Relaxed structures: Ru3MnO8

Biaxial strain was applied to Ru3MnO8 in the (001) plane. Positive strain is tensile. Indices refer to the conventional cell of the ordered crystal (C2/m). On the tetragonal axes of the simpler crystal in which Mn and Ru aren't told apart, (001) is of the type {100}. The atoms and the rest of the lattice relaxed, so that the only stress is the imposed one.

Ru3MnO8 (C2/m), -1.5% biaxial strain in the (001) plane, spin-polarized, relaxed in PBE:
{"group": "C2/m", "cell": {"a": 8.889, "b": 6.006, "c": 4.61, "beta": 90.22}, "sites": [["Mn", "2b", 0, 0.5, 0], ["O", "4i", 0.1452, 0, 0.6894], ["O", "4i", 0.1496, 0.5, 0.7006], ["O", "8j", 0.1002, 0.259, 0.1902], ["Ru", "2a", 0, 0, 0], ["Ru", "4f", 0.25, 0.25, 0.5]]}

Ru3MnO8 (C2/m), +1.5% biaxial strain in the (001) plane, spin-polarized, relaxed in PBE:
{"group": "C2/m", "cell": {"a": 9.16, "b": 6.188, "c": 4.419, "beta": 90.06}, "sites": [["Mn", "2b", 0, 0.5, 0], ["O", "4i", 0.1529, 0, 0.6976], ["O", "4i", 0.1554, 0.5, 0.7064], ["O", "8j", 0.0942, 0.2574, 0.1982], ["Ru", "2a", 0, 0, 0], ["Ru", "4f", 0.25, 0.25, 0.5]]}

Ru3MnO8 (C2/m), +3% biaxial strain in the (001) plane, spin-polarized, relaxed in PBE:
{"group": "C2/m", "cell": {"a": 9.295, "b": 6.28, "c": 4.329, "beta": 90.01}, "sites": [["Mn", "2b", 0, 0.5, 0], ["O", "4i", 0.1557, 0, 0.7012], ["O", "4i", 0.1571, 0.5, 0.7084], ["O", "8j", 0.0922, 0.2562, 0.2014], ["Ru", "2a", 0, 0, 0], ["Ru", "4f", 0.25, 0.25, 0.5]]}

Ru3MnO8 (C2/m), +3% biaxial strain in the (001) plane, other dimensions held, spin-polarized, relaxed in PBE:
{"group": "C2/m", "cell": {"a": 9.295, "b": 6.28, "c": 4.514, "beta": 90.13}, "sites": [["Mn", "2b", 0, 0.5, 0], ["O", "4i", 0.1524, 0, 0.6963], ["O", "4i", 0.1554, 0.5, 0.7012], ["O", "8j", 0.0954, 0.2557, 0.1967], ["Ru", "2a", 0, 0, 0], ["Ru", "4f", 0.25, 0.25, 0.5]]}
